Relaxed structures: Cu3Sn

In Cu3Sn, a fraction x of the Sn atoms was replaced by Rh. Every composition used one cell of 12 atoms with 3 of these sites, and the atoms and the lattice relaxed.

Cu3Sn (Immm), relaxed in r2SCAN (our DFT code):
{"group": "Immm", "cell": {"a": 3.854, "b": 3.86, "c": 7.532}, "sites": [["Cu", "2a", 0, 0, 0], ["Cu", "4j", 0, 0.5, 0.2501], ["Sn", "2c", 0, 0, 0.5]]}

Cu3Sn (Immm), relaxed in PBEsol (our DFT code):
{"group": "Immm", "cell": {"a": 3.829, "b": 3.839, "c": 7.51}, "sites": [["Cu", "2a", 0, 0, 0], ["Cu", "4j", 0, 0.5, 0.2502], ["Sn", "2c", 0, 0, 0.5]]}

Cu3Sn (Immm), relaxed in SG4 (VASP):
{"group": "Immm", "cell": {"a": 3.833, "b": 3.843, "c": 7.514}, "sites": [["Cu", "2a", 0, 0, 0], ["Cu", "4j", 0, 0.5, 0.2502], ["Sn", "2c", 0, 0, 0.5]]}

Cu3Sn (Immm), relaxed in r2SCAN+rVV10 (our DFT code):
{"group": "Immm", "cell": {"a": 3.833, "b": 3.842, "c": 7.504}, "sites": [["Cu", "2a", 0, 0, 0], ["Cu", "4j", 0, 0.5, 0.2502], ["Sn", "2c", 0, 0, 0.5]]}

Cu3Sn (Immm), relaxed in HSE06 (our DFT code):
{"group": "Immm", "cell": {"a": 3.912, "b": 3.931, "c": 7.516}, "sites": [["Cu", "2a", 0, 0, 0], ["Cu", "4j", 0, 0.5, 0.2504], ["Sn", "2c", 0, 0, 0.5]]}

Cu3Sn (Immm), relaxed in AM05 (SIESTA):
{"group": "Immm", "cell": {"a": 3.85, "b": 3.851, "c": 7.422}, "sites": [["Cu", "2a", 0, 0, 0], ["Cu", "4j", 0, 0.5, 0.2501], ["Sn", "2c", 0, 0, 0.5]]}

Cu9Sn2Rh (Immm), relaxed in PBEsol (our DFT code):
{"group": "Immm", "cell": {"a": 3.786, "b": 7.479, "c": 11.186}, "sites": [["Cu", "2a", 0, 0, 0], ["Cu", "4h", 0, 0.2443, 0.5], ["Cu", "4i", 0, 0, 0.3417], ["Cu", "8l", 0, 0.2521, 0.1584], ["Rh", "2d", 0, 0.5, 0], ["Sn", "4j", 0, 0.5, 0.3261]]}

Cu9Sn2Rh (Immm), relaxed in SG4 (VASP):
{"group": "Immm", "cell": {"a": 3.793, "b": 7.494, "c": 11.176}, "sites": [["Cu", "2a", 0, 0, 0], ["Cu", "4h", 0, 0.2442, 0.5], ["Cu", "4i", 0, 0, 0.3416], ["Cu", "8l", 0, 0.252, 0.1588], ["Rh", "2d", 0, 0.5, 0], ["Sn", "4j", 0, 0.5, 0.3264]]}

Cu9Sn2Rh (Immm), relaxed in r2SCAN+rVV10 (our DFT code):
{"group": "Immm", "cell": {"a": 3.8, "b": 7.499, "c": 11.125}, "sites": [["Cu", "2a", 0, 0, 0], ["Cu", "4h", 0, 0.2448, 0.5], ["Cu", "4i", 0, 0, 0.3421], ["Cu", "8l", 0, 0.2512, 0.1586], ["Rh", "2d", 0, 0.5, 0], ["Sn", "4j", 0, 0.5, 0.3257]]}

Cu9Sn2Rh (Immm), relaxed in HSE06 (our DFT code):
{"group": "Immm", "cell": {"a": 3.875, "b": 7.658, "c": 11.135}, "sites": [["Cu", "2a", 0, 0, 0], ["Cu", "4h", 0, 0.2448, 0.5], ["Cu", "4i", 0, 0, 0.3433], ["Cu", "8l", 0, 0.2502, 0.1583], ["Rh", "2d", 0, 0.5, 0], ["Sn", "4j", 0, 0.5, 0.3246]]}

Cu9Sn2Rh (Immm), relaxed in AM05 (SIESTA):
{"group": "Immm", "cell": {"a": 3.788, "b": 7.426, "c": 11.233}, "sites": [["Cu", "2a", 0, 0, 0], ["Cu", "4h", 0, 0.2439, 0.5], ["Cu", "4i", 0, 0, 0.342], ["Cu", "8l", 0, 0.2532, 0.1578], ["Rh", "2d", 0, 0.5, 0], ["Sn", "4j", 0, 0.5, 0.3265]]}

Cu9SnRh2 (Immm), relaxed in PBEsol (our DFT code):
{"group": "Immm", "cell": {"a": 3.769, "b": 7.326, "c": 10.907}, "sites": [["Cu", "2a", 0, 0, 0], ["Cu", "4h", 0, 0.2619, 0.5], ["Cu", "4i", 0, 0, 0.3314], ["Cu", "8l", 0, 0.2418, 0.1687], ["Rh", "4j", 0, 0.5, 0.3307], ["Sn", "2d", 0, 0.5, 0]]}

Cu9SnRh2 (Immm), relaxed in SG4 (VASP):
{"group": "Immm", "cell": {"a": 3.774, "b": 7.337, "c": 10.915}, "sites": [["Cu", "2a", 0, 0, 0], ["Cu", "4h", 0, 0.2619, 0.5], ["Cu", "4i", 0, 0, 0.3314], ["Cu", "8l", 0, 0.2418, 0.1688], ["Rh", "4j", 0, 0.5, 0.3307], ["Sn", "2d", 0, 0.5, 0]]}

Cu3Rh (Immm), relaxed in r2SCAN (our DFT code):
{"group": "Immm", "cell": {"a": 3.687, "b": 3.691, "c": 7.144}, "sites": [["Cu", "2a", 0, 0, 0], ["Cu", "4j", 0, 0.5, 0.2502], ["Rh", "2c", 0, 0, 0.5]]}

Cu3Rh (Immm), relaxed in PBEsol (our DFT code):
{"group": "Immm", "cell": {"a": 3.668, "b": 3.672, "c": 7.124}, "sites": [["Cu", "2a", 0, 0, 0], ["Cu", "4j", 0, 0.5, 0.2502], ["Rh", "2c", 0, 0, 0.5]]}

Cu3Rh (Immm), relaxed in SG4 (VASP):
{"group": "Immm", "cell": {"a": 3.673, "b": 3.676, "c": 7.132}, "sites": [["Cu", "2a", 0, 0, 0], ["Cu", "4j", 0, 0.5, 0.2502], ["Rh", "2c", 0, 0, 0.5]]}

Cu3Rh (Immm), relaxed in r2SCAN+rVV10 (our DFT code):
{"group": "Immm", "cell": {"a": 3.671, "b": 3.675, "c": 7.119}, "sites": [["Cu", "2a", 0, 0, 0], ["Cu", "4j", 0, 0.5, 0.2502], ["Rh", "2c", 0, 0, 0.5]]}

Cu3Rh (Immm), relaxed in HSE06 (our DFT code):
{"group": "Immm", "cell": {"a": 3.756, "b": 3.757, "c": 7.064}, "sites": [["Cu", "2a", 0, 0, 0], ["Cu", "4j", 0, 0.5, 0.2499], ["Rh", "2c", 0, 0, 0.5]]}

Cu3Rh (started in Immm), relaxed in AM05 (SIESTA):
{"group": "I4/mmm", "cell": {"a": 3.703, "c": 6.949}, "sites": [["Cu", "2a", 0, 0, 0], ["Cu", "4d", 0, 0.5, 0.25], ["Rh", "2b", 0, 0, 0.5]]}
